Relaxed structures: Sn2Hg2SeTe3

In Sn2Hg2SeTe3, every Hg atom was replaced by Mg, Zn, Cd or Pb. Each began in the structure of Sn2Hg2SeTe3, and the atoms and the lattice relaxed within its symmetry.

Sn2Hg2SeTe3 (P3m1), unstable to distortion according to a learned potential, relaxed in r2SCAN+rVV10 (VASP):
{"group": "P3m1", "cell": {"a": 4.399, "c": 17.904}, "sites": [["Hg", "1c", "2/3", "1/3", 0.1732], ["Hg", "1c", "2/3", "1/3", 0.3457], ["Se", "1a", 0, 0, 0.3748], ["Sn", "1a", 0, 0, 0.6387], ["Sn", "1a", 0, 0, 0.8539], ["Te", "1a", 0, 0, 0.1209], ["Te", "1c", "2/3", "1/3", 0.5516], ["Te", "1c", "2/3", "1/3", 0.9412]]}

Sn2Mg2SeTe3 (P3m1), unstable to distortion according to a learned potential, relaxed in r2SCAN+rVV10 (VASP):
{"group": "P3m1", "cell": {"a": 4.283, "c": 18.461}, "sites": [["Mg", "1c", "2/3", "1/3", 0.1649], ["Mg", "1c", "2/3", "1/3", 0.3866], ["Se", "1a", 0, 0, 0.3582], ["Sn", "1a", 0, 0, 0.6391], ["Sn", "1a", 0, 0, 0.8496], ["Te", "1a", 0, 0, 0.114], ["Te", "1c", "2/3", "1/3", 0.551], ["Te", "1c", "2/3", "1/3", 0.9366]]}

Sn2Zn2SeTe3 (P3m1), unstable to distortion according to a learned potential, relaxed in r2SCAN+rVV10 (VASP):
{"group": "P3m1", "cell": {"a": 4.154, "c": 18.569}, "sites": [["Se", "1a", 0, 0, 0.3583], ["Sn", "1a", 0, 0, 0.6311], ["Sn", "1a", 0, 0, 0.8525], ["Te", "1a", 0, 0, 0.1276], ["Te", "1c", "2/3", "1/3", 0.5406], ["Te", "1c", "2/3", "1/3", 0.9422], ["Zn", "1c", "2/3", "1/3", 0.166], ["Zn", "1c", "2/3", "1/3", 0.3816]]}

Sn2Cd2SeTe3 (P3m1), unstable to distortion according to a learned potential, relaxed in r2SCAN+rVV10 (VASP) (doubtful: this method may have relaxed the cell to another structure than the given one):
{"group": "P3m1", "cell": {"a": 4.324, "c": 18.116}, "sites": [["Cd", "1c", "2/3", "1/3", 0.1757], ["Cd", "1c", "2/3", "1/3", 0.3839], ["Se", "1a", 0, 0, 0.3431], ["Sn", "1a", 0, 0, 0.6402], ["Sn", "1a", 0, 0, 0.8512], ["Te", "1a", 0, 0, 0.1155], ["Te", "1c", "2/3", "1/3", 0.5514], ["Te", "1c", "2/3", "1/3", 0.939]]}

Sn2Pb2SeTe3 (P3m1), unstable to distortion according to a learned potential, relaxed in r2SCAN+rVV10 (VASP):
{"group": "P3m1", "cell": {"a": 4.14, "c": 21.507}, "sites": [["Pb", "1c", "2/3", "1/3", 0.1631], ["Pb", "1c", "2/3", "1/3", 0.3492], ["Se", "1a", 0, 0, 0.4187], ["Sn", "1a", 0, 0, 0.6479], ["Sn", "1a", 0, 0, 0.8457], ["Te", "1a", 0, 0, 0.0816], ["Te", "1c", "2/3", "1/3", 0.5699], ["Te", "1c", "2/3", "1/3", 0.924]]}

Sn2Pb2SeTe3 (P3m1), held on the lattice of Sn2Hg2SeTe3, relaxed in rev-vdW-DF2 (VASP):
{"group": "P3m1", "cell": {"a": 4.447, "c": 17.482}, "sites": [["Pb", "1c", "2/3", "1/3", 0.1661], ["Pb", "1c", "2/3", "1/3", 0.3526], ["Se", "1a", 0, 0, 0.4239], ["Sn", "1a", 0, 0, 0.6541], ["Sn", "1a", 0, 0, 0.8365], ["Te", "1a", 0, 0, 0.0755], ["Te", "1c", "2/3", "1/3", 0.5691], ["Te", "1c", "2/3", "1/3", 0.9222]]}

Sn2Pb2SeTe3 (P3m1), held on the lattice of Sn2Hg2SeTe3, relaxed in r2SCAN+rVV10 (VASP):
{"group": "P3m1", "cell": {"a": 4.401, "c": 17.893}, "sites": [["Pb", "1c", "2/3", "1/3", 0.1666], ["Pb", "1c", "2/3", "1/3", 0.3515], ["Se", "1a", 0, 0, 0.4217], ["Sn", "1a", 0, 0, 0.6537], ["Sn", "1a", 0, 0, 0.837], ["Te", "1a", 0, 0, 0.078], ["Te", "1c", "2/3", "1/3", 0.5701], ["Te", "1c", "2/3", "1/3", 0.9213]]}
